Relaxed structures: MnFeP2

The Mn and Fe atoms of MnFeP2 were arranged in different patterns on the sites that they share. All patterns used one cell of 16 atoms with 8 of these sites, and the atoms and the lattice relaxed.

MnFeP2 (Pmc21), spin-polarized, relaxed in PBEsol:
{"group": "Pmc2_1", "cell": {"a": 2.952, "b": 5.768, "c": 5.179}, "sites": [["Fe", "2b", 0.5, 0.4501, 0.7481], ["Mn", "2a", 0, 0.0517, 0.7531], ["P", "2a", 0, 0.3148, 0.4388], ["P", "2b", 0.5, 0.1875, 0.06]]}
